Computed properties of LaPtPdIn (P63mc)

The starting structure is a calculated one from the Open Quantum Materials Database.

Method
r2SCAN: meta-GGA DFT (our DFT code), gave the structure
HSE06: hybrid DFT (our DFT code), at the r2SCAN geometry
PBEsol: plane-wave DFT (our DFT code), relaxed for itself
PET-OMAD-S: machine-learned potential, relaxed for itself

Computing times, on virtual CPUs of a shared AMD EPYC server
Method | k-points | One run
r2SCAN (our DFT code) | 10×10×4 | 93 s on 1 CPU
r2SCAN (VASP) | 10×10×4 | not given
PBEsol (our DFT code) | 10×10×4 | 53 s on 1 CPU
OFR2 (VASP) | 10×10×4 | not given
r2SCAN-L (VASP) | 10×10×4 | not given
r2SCAN+SOC (our DFT code) | 10×10×4 | 2.6 min on 2 CPUs
HSE06 (our DFT code) | 10×10×4 | 78 s on 12 CPUs
PET-OMAD-S | n/a | under 1 s on 1 CPU
PBEsol+DMFT (w2dynamics) | 8×8×4 | not given
One run is the wall time to compute the 8-atom cell from scratch, at fixed geometry with those k-points, plus any analysis of its bands, orbitals and charges, which differs between methods. DMFT's k-points and times are for primitive cells, which can have fewer atoms, and one run covers its bands and all the iterations of its loop.

HSE06 tends to make a metal's bands too wide and its moments too large, so a GGA is often nearer to measurement. The density of states is a broadened average over interpolated bands, and can be 20% or more from the value at the Fermi level itself.

Properties
Property | r2SCAN | HSE06 | PBEsol | PET-OMAD-S
Formation energy (eV/atom) | −0.958 | n/a | −0.850 | −0.831
Volume per atom (Å³) | 22.04 | n/a | 21.32 | 21.62
Bulk modulus (GPa) | n/a | n/a | 107 | 96
Density of states at E_F (states/eV per atom) | 0.51 | 0.44 | 0.52 | n/a
Shear modulus (GPa) | n/a | n/a | 36 | 27
Debye temperature from elasticity (K) | n/a | n/a | 220 | 190
Highest phonon at Γ (cm⁻¹) | n/a | n/a | 167 | 158

It has no band gap in r2SCAN. It has none in HSE06 either. Dynamical mean-field theory (PBEsol+DMFT in w2dynamics; U = 5.1 eV and J = 0.7 eV on Pd d; no 4f states) describes the paramagnet at 600 K. Such results depend on U and J. The paramagnet is a Fermi liquid. It has a mass enhancement of 1.0 and no large unscreened d moment.

Stability
At 0 K, PBEsol finds no imaginary vibration at the zone centre.

Structure
The crystal is hexagonal (P63mc). Its primitive cell in POSCAR format:
LaPtPdIn
1.0
4.643 0 0
-2.3215 4.0209 0
0 0 9.4437
Pd In La Pt
2 2 2 2
Direct
0.3333 0.6667 0.3282
0.6667 0.3333 0.8282
0 0 0.2451
0 0 0.7451
0.3333 0.6667 0.0003
0.6667 0.3333 0.5003
0.3333 0.6667 0.6691
0.6667 0.3333 0.1691